Relaxed structures: Mg2AuGaSe4

In Mg2AuGaSe4, every Mg atom was replaced by Ca, Cu, Zn or Cd. Each began in the structure of Mg2AuGaSe4, and the atoms and the lattice relaxed within its symmetry.

Mg2AuGaSe4 (I-42m), relaxed in r2SCAN (VASP):
{"group": "I-42m", "cell": {"a": 5.959, "c": 11.39}, "sites": [["Au", "2a", 0, 0, 0], ["Ga", "2b", 0, 0, 0.5], ["Mg", "4d", 0, 0.5, 0.25], ["Se", "8i", 0.2343, 0.2343, 0.6224]]}

Mg2AuGaSe4 (I-42m), relaxed in PBEsol (GPAW):
{"group": "I-42m", "cell": {"a": 5.938, "c": 11.426}, "sites": [["Au", "2a", 0, 0, 0], ["Ga", "2b", 0, 0, 0.5], ["Mg", "4d", 0, 0.5, 0.25], ["Se", "8i", 0.2371, 0.2371, 0.6217]]}

Ca2AuGaSe4 (I-42m), unstable to distortion according to a learned potential, relaxed in PBEsol (GPAW):
{"group": "I-42m", "cell": {"a": 6.145, "c": 12.297}, "sites": [["Au", "2a", 0, 0, 0], ["Ca", "4d", 0, 0.5, 0.25], ["Ga", "2b", 0, 0, 0.5], ["Se", "8i", 0.2353, 0.2353, 0.6073]]}

Cu2AuGaSe4 (I-42m), relaxed in PBEsol (GPAW):
{"group": "I-42m", "cell": {"a": 5.639, "c": 11.063}, "sites": [["Au", "2a", 0, 0, 0], ["Cu", "4d", 0, 0.5, 0.25], ["Ga", "2b", 0, 0, 0.5], ["Se", "8i", 0.2424, 0.2424, 0.6347]]}

Zn2AuGaSe4 (I-42m), relaxed in PBEsol (GPAW):
{"group": "I-42m", "cell": {"a": 5.758, "c": 11.261}, "sites": [["Au", "2a", 0, 0, 0], ["Ga", "2b", 0, 0, 0.5], ["Se", "8i", 0.2396, 0.2396, 0.6291], ["Zn", "4d", 0, 0.5, 0.25]]}

Cd2AuGaSe4 (I-42m), relaxed in PBEsol (GPAW):
{"group": "I-42m", "cell": {"a": 5.975, "c": 11.717}, "sites": [["Au", "2a", 0, 0, 0], ["Cd", "4d", 0, 0.5, 0.25], ["Ga", "2b", 0, 0, 0.5], ["Se", "8i", 0.2389, 0.2389, 0.6171]]}

Cd2AuGaSe4 (I-42m), held on the lattice of Mg2AuGaSe4, relaxed in r2SCAN (VASP):
{"group": "I-42m", "cell": {"a": 5.959, "c": 11.391}, "sites": [["Au", "2a", 0, 0, 0], ["Cd", "4d", 0, 0.5, 0.25], ["Ga", "2b", 0, 0, 0.5], ["Se", "8i", 0.2361, 0.2361, 0.616]]}

Cd2AuGaSe4 (I-42m), held on the lattice of Mg2AuGaSe4, relaxed in PBEsol (GPAW):
{"group": "I-42m", "cell": {"a": 5.938, "c": 11.426}, "sites": [["Au", "2a", 0, 0, 0], ["Cd", "4d", 0, 0.5, 0.25], ["Ga", "2b", 0, 0, 0.5], ["Se", "8i", 0.2388, 0.2388, 0.6173]]}
